Computed properties of Ga4Al4N7P (Cm)

The starting structure is that of GaN (P6_3mc), with 1/8 of the N replaced by P and 1/2 of the Ga replaced by Al in one ordered arrangement.

Structure relaxed by PBEsol in the program VASP. Also run on that structure: SCAN (VASP). Relaxed separately: the machine-learned potential MACE-MPA-0+D3(BJ).

Computing times, on virtual CPUs of a shared server
Method | k-points | One run
PBEsol (VASP) | 8×5×8 | 3.8 min on 4 CPUs
SCAN (VASP) | 8×5×8 | 4.6 min on 12 CPUs
MACE-MPA-0+D3(BJ) | n/a | 1 s on 1 CPU
One run is the wall time to compute the 16-atom cell from scratch, at fixed geometry with those k-points, plus any analysis of its bands, orbitals and charges, which differs between methods.

The formation energy's elemental references include orthorhombic P.

The crystal is monoclinic (Cm). Its primitive cell in POSCAR format:
Ga4Al4N7P
1.0
0 0 3.2269
0.0199 -5.6025 0
10.5318 -2.8013 -1.6135
N Al P Ga
7 4 1 4
Direct
0.726 0.5957 0.452
0.2254 0.1221 0.4508
0.0953 0.5651 0.1906
0.4635 0.8613 0.9271
0.3456 0.3198 0.6911
0.9595 0.3817 0.9189
0.8443 0.8232 0.6887
0.1364 0.2328 0.2727
0.2555 0.4129 0.511
0.3724 0.956 0.7447
0.8703 0.467 0.7406
0.5912 0.0746 0.1824
0.6306 0.6737 0.2612
0.7512 0.9158 0.5024
0.4843 0.1833 0.9687
0.9985 0.6651 0.997

At 0 K, MACE-MPA-0+D3(BJ) finds no imaginary vibration in a supercell of 32 atoms.

Property | PBEsol | MACE-MPA-0+D3(BJ) | SCAN
Band gap (eV) | 0.00 | n/a | 0.15
Formation energy (eV/atom) | −0.865 | −0.897 | n/a
Volume per atom (Å³) | 11.89 | 11.95 | n/a
Bulk modulus (GPa) | n/a | 145 | n/a

It has no band gap in PBEsol.